Relaxed structures: SrPbO3

In SrPbO3, every Sr atom was replaced by Ca or Ba. Each began in the structure of SrPbO3, and the atoms and the lattice relaxed within its symmetry.

SrPbO3 (C2/m), relaxed in r2SCAN:
{"group": "C2/m", "cell": {"a": 12.385, "b": 3.969, "c": 6.718, "beta": 94.36}, "sites": [["O", "4i", 0.0484, 0.5, 0.1944], ["O", "4i", 0.1669, 0.5, 0.6137], ["O", "4i", 0.1768, 0, 0.9965], ["Pb", "4i", 0.1248, 0.5, 0.9087], ["Sr", "4i", 0.136, 0, 0.374]]}

CaPbO3 (C2/m), relaxed in PBEsol:
{"group": "C2/m", "cell": {"a": 12.53, "b": 3.766, "c": 6.464, "beta": 95.17}, "sites": [["Ca", "4i", 0.1434, 0, 0.3732], ["O", "4i", 0.0485, 0.5, 0.2088], ["O", "4i", 0.1729, 0.5, 0.6009], ["O", "4i", 0.1764, 0, 0.0132], ["Pb", "4i", 0.1199, 0.5, 0.8992]]}

CaPbO3 (C2/m), relaxed in r2SCAN+rVV10:
{"group": "C2/m", "cell": {"a": 12.488, "b": 3.758, "c": 6.464, "beta": 95.07}, "sites": [["Ca", "4i", 0.1422, 0, 0.3743], ["O", "4i", 0.0477, 0.5, 0.208], ["O", "4i", 0.1727, 0.5, 0.6027], ["O", "4i", 0.1759, 0, 0.0125], ["Pb", "4i", 0.1203, 0.5, 0.9002]]}

BaPbO3 (C2/m), relaxed in r2SCAN:
{"group": "C2/m", "cell": {"a": 11.941, "b": 4.224, "c": 7.068, "beta": 95.84}, "sites": [["Ba", "4i", 0.1265, 0, 0.3708], ["O", "4i", 0.0548, 0.5, 0.1793], ["O", "4i", 0.1586, 0.5, 0.6279], ["O", "4i", 0.1763, 0, 0.9817], ["Pb", "4i", 0.1308, 0.5, 0.9152]]}

BaPbO3 (C2/m), relaxed in PBEsol:
{"group": "C2/m", "cell": {"a": 12.059, "b": 4.183, "c": 6.991, "beta": 95.02}, "sites": [["Ba", "4i", 0.1281, 0, 0.3728], ["O", "4i", 0.0518, 0.5, 0.1832], ["O", "4i", 0.1616, 0.5, 0.6243], ["O", "4i", 0.1776, 0, 0.9874], ["Pb", "4i", 0.1302, 0.5, 0.9147]]}

BaPbO3 (C2/m), relaxed in r2SCAN+rVV10:
{"group": "C2/m", "cell": {"a": 11.778, "b": 4.231, "c": 7.048, "beta": 96.44}, "sites": [["Ba", "4i", 0.1251, 0, 0.3712], ["O", "4i", 0.0567, 0.5, 0.1795], ["O", "4i", 0.1571, 0.5, 0.6263], ["O", "4i", 0.1751, 0, 0.9799], ["Pb", "4i", 0.131, 0.5, 0.9143]]}

BaPbO3 (C2/m), held on the lattice of SrPbO3, relaxed in r2SCAN:
{"group": "C2/m", "cell": {"a": 12.382, "b": 3.97, "c": 6.719, "beta": 94.38}, "sites": [["Ba", "4i", 0.1282, 0, 0.3867], ["O", "4i", 0.043, 0.5, 0.1902], ["O", "4i", 0.1669, 0.5, 0.6271], ["O", "4i", 0.179, 0, 0.9949], ["Pb", "4i", 0.1275, 0.5, 0.9186]]}

BaPbO3 (C2/m), held on the lattice of SrPbO3, relaxed in PBEsol:
{"group": "C2/m", "cell": {"a": 12.386, "b": 3.956, "c": 6.687, "beta": 94.38}, "sites": [["Ba", "4i", 0.1286, 0, 0.387], ["O", "4i", 0.0424, 0.5, 0.1931], ["O", "4i", 0.1683, 0.5, 0.6245], ["O", "4i", 0.1795, 0, 0.9999], ["Pb", "4i", 0.1273, 0.5, 0.9179]]}

BaPbO3 (C2/m), held on the lattice of SrPbO3, relaxed in r2SCAN+rVV10:
{"group": "C2/m", "cell": {"a": 12.285, "b": 3.966, "c": 6.692, "beta": 94.45}, "sites": [["Ba", "4i", 0.1274, 0, 0.3876], ["O", "4i", 0.0432, 0.5, 0.1909], ["O", "4i", 0.1671, 0.5, 0.6265], ["O", "4i", 0.1789, 0, 0.9952], ["Pb", "4i", 0.1279, 0.5, 0.9189]]}
